Relaxed structures: Hf5ZrS3

In Hf5ZrS3, every S atom was replaced by O or Se. Each began in the structure of Hf5ZrS3, and the atoms and the lattice relaxed within its symmetry.

Hf5ZrS3 (R3), relaxed in rVV10 (VASP):
{"group": "R3", "cell": {"a": 5.989, "c": 17.395}, "sites": [["Hf", "3a", 0, 0, 0.0994], ["Hf", "3a", 0, 0, 0.4325], ["Hf", "9b", 0.0014, 0.6671, 0.2346], ["S", "9b", 0.0001, 0.3362, 0.6665], ["Zr", "3a", 0, 0, 0.7649]]}

Hf5ZrS3 (R3), relaxed in MS-B86bl (VASP):
{"group": "R3", "cell": {"a": 5.955, "c": 16.995}, "sites": [["Hf", "3a", 0, 0, 0.0978], ["Hf", "3a", 0, 0, 0.4309], ["Hf", "9b", 0.0023, 0.6676, 0.2363], ["S", "9b", 0.0003, 0.337, 0.6664], ["Zr", "3a", 0, 0, 0.7631]]}

Hf5ZrS3 (R3), relaxed in HISS (our DFT code):
{"group": "R3", "cell": {"a": 5.927, "c": 17.163}, "sites": [["Hf", "3a", 0, 0, 0.0984], ["Hf", "3a", 0, 0, 0.4317], ["Hf", "9b", 0.0012, 0.6671, 0.2355], ["S", "9b", 0, 0.3357, 0.6665], ["Zr", "3a", 0, 0, 0.7639]]}

Hf5ZrS3 (R3), relaxed in LDA (SIESTA):
{"group": "R3", "cell": {"a": 5.899, "c": 16.515}, "sites": [["Hf", "3a", 0, 0, 0.2373], ["Hf", "3a", 0, 0, 0.5703], ["Hf", "9b", 0.0012, 0.6693, 0.0956], ["S", "9b", 0.0034, 0.3338, 0.3336], ["Zr", "3a", 0, 0, 0.9049]]}

Hf5ZrO3 (R3), relaxed in PBEsol (our DFT code):
{"group": "R3", "cell": {"a": 5.565, "c": 15.251}, "sites": [["Hf", "3a", 0, 0, 0.2456], ["Hf", "3a", 0, 0, 0.5788], ["Hf", "9b", 0.0004, 0.6678, 0.087], ["O", "9b", 0.0002, 0.338, 0.0003], ["Zr", "3a", 0, 0, 0.9135]]}

Hf5ZrO3 (R3), relaxed in MS-B86bl (VASP):
{"group": "R3", "cell": {"a": 5.576, "c": 15.421}, "sites": [["Hf", "3a", 0, 0, 0.0891], ["Hf", "3a", 0, 0, 0.4222], ["Hf", "9b", 0.0014, 0.6674, 0.2452], ["O", "9b", 0.0068, 0.3334, 0.9995], ["Zr", "3a", 0, 0, 0.7546]]}

Hf5ZrO3 (R3), relaxed in HSE06 (our DFT code):
{"group": "R3", "cell": {"a": 5.573, "c": 15.495}, "sites": [["Hf", "3a", 0, 0, 0.2441], ["Hf", "3a", 0, 0, 0.5774], ["Hf", "9b", 0.0003, 0.6674, 0.0885], ["O", "9b", 0.0005, 0.3384, 0.0003], ["Zr", "3a", 0, 0, 0.912]]}

Hf5ZrO3 (R3), relaxed in LDA (SIESTA):
{"group": "R3", "cell": {"a": 5.512, "c": 15.082}, "sites": [["Hf", "3a", 0, 0, 0.0877], ["Hf", "3a", 0, 0, 0.4208], ["Hf", "9b", 0.0018, 0.6674, 0.2466], ["O", "9b", 0.0001, 0.3392, 0.6662], ["Zr", "3a", 0, 0, 0.7533]]}

Hf5ZrSe3 (R3), relaxed in PBEsol (our DFT code):
{"group": "R3", "cell": {"a": 5.972, "c": 17.935}, "sites": [["Hf", "3a", 0, 0, 0.2299], ["Hf", "3a", 0, 0, 0.563], ["Hf", "9b", 0.0004, 0.6678, 0.103], ["Se", "9b", 0.0024, 0.3335, 0.3334], ["Zr", "3a", 0, 0, 0.8977]]}

Hf5ZrSe3 (R3), relaxed in rVV10 (VASP):
{"group": "R3", "cell": {"a": 6.071, "c": 18.445}, "sites": [["Hf", "3a", 0, 0, 0.1051], ["Hf", "3a", 0, 0, 0.4383], ["Hf", "9b", 0.0008, 0.6669, 0.2288], ["Se", "9b", 0.0021, 0.3333, 0.9999], ["Zr", "3a", 0, 0, 0.7706]]}

Hf5ZrSe3 (R3), relaxed in MS-B86bl (VASP):
{"group": "R3", "cell": {"a": 6.01, "c": 18.066}, "sites": [["Hf", "3a", 0, 0, 0.1041], ["Hf", "3a", 0, 0, 0.4372], ["Hf", "9b", 0.0017, 0.6674, 0.23], ["Se", "9b", 0.0003, 0.3365, 0.6664], ["Zr", "3a", 0, 0, 0.7694]]}

Hf5ZrSe3 (R3), relaxed in HISS (our DFT code):
{"group": "R3", "cell": {"a": 6.007, "c": 18.104}, "sites": [["Hf", "3a", 0, 0, 0.1037], ["Hf", "3a", 0, 0, 0.437], ["Hf", "9b", 0.0007, 0.6669, 0.2301], ["Se", "9b", 0.002, 0.3334, 0.9999], ["Zr", "3a", 0, 0, 0.7692]]}

Hf5ZrSe3 (R3), relaxed in HSE06 (our DFT code):
{"group": "R3", "cell": {"a": 6.022, "c": 18.113}, "sites": [["Hf", "3a", 0, 0, 0.2297], ["Hf", "3a", 0, 0, 0.563], ["Hf", "9b", 0.0001, 0.6672, 0.1032], ["Se", "9b", 0.0001, 0.3353, 0.0001], ["Zr", "3a", 0, 0, 0.8975]]}

Hf5ZrSe3 (R3), relaxed in LDA (SIESTA):
{"group": "R3", "cell": {"a": 5.921, "c": 17.875}, "sites": [["Hf", "3a", 0, 0, 0.2285], ["Hf", "3a", 0, 0, 0.5616], ["Hf", "9b", 0.0008, 0.6684, 0.1043], ["Se", "9b", 0.0026, 0.3336, 0.3335], ["Zr", "3a", 0, 0, 0.8962]]}

Hf5ZrSe3 (R3), held on the lattice of Hf5ZrS3, relaxed in r2SCAN (our DFT code):
{"group": "R3", "cell": {"a": 5.965, "c": 17.062}, "sites": [["Hf", "3a", 0, 0, 0.2308], ["Hf", "3a", 0, 0, 0.5638], ["Hf", "9b", 0.0005, 0.6683, 0.1022], ["Se", "9b", 0.0025, 0.3335, 0.3335], ["Zr", "3a", 0, 0, 0.8982]]}

Hf5ZrSe3 (R3), held on the lattice of Hf5ZrS3, relaxed in PBEsol (our DFT code):
{"group": "R3", "cell": {"a": 5.954, "c": 16.65}, "sites": [["Hf", "3a", 0, 0, 0.1019], ["Hf", "3a", 0, 0, 0.4348], ["Hf", "9b", 0.0017, 0.6669, 0.2321], ["Se", "9b", 0.0002, 0.3358, 0.6666], ["Zr", "3a", 0, 0, 0.7673]]}

Hf5ZrSe3 (R3), held on the lattice of Hf5ZrS3, relaxed in MS-B86bl (VASP):
{"group": "R3", "cell": {"a": 5.954, "c": 16.998}, "sites": [["Hf", "3a", 0, 0, 0.1027], ["Hf", "3a", 0, 0, 0.4356], ["Hf", "9b", 0.0022, 0.6673, 0.2314], ["Se", "9b", 0.0004, 0.3367, 0.6665], ["Zr", "3a", 0, 0, 0.768]]}

Hf5ZrSe3 (R3), held on the lattice of Hf5ZrS3, relaxed in HSE06 (our DFT code):
{"group": "R3", "cell": {"a": 5.953, "c": 17.089}, "sites": [["Hf", "3a", 0, 0, 0.1023], ["Hf", "3a", 0, 0, 0.4355], ["Hf", "9b", 0, 0.6675, 0.5648], ["Se", "9b", 0.0019, 0.3334, 0], ["Zr", "3a", 0, 0, 0.768]]}

Hf5ZrSe3 (R3), held on the lattice of Hf5ZrS3, relaxed in LDA (SIESTA):
{"group": "R3", "cell": {"a": 5.899, "c": 16.515}, "sites": [["Hf", "3a", 0, 0, 0.1034], ["Hf", "3a", 0, 0, 0.4363], ["Hf", "9b", 0.0022, 0.6673, 0.2306], ["Se", "9b", 0.0003, 0.3361, 0.6665], ["Zr", "3a", 0, 0, 0.769]]}
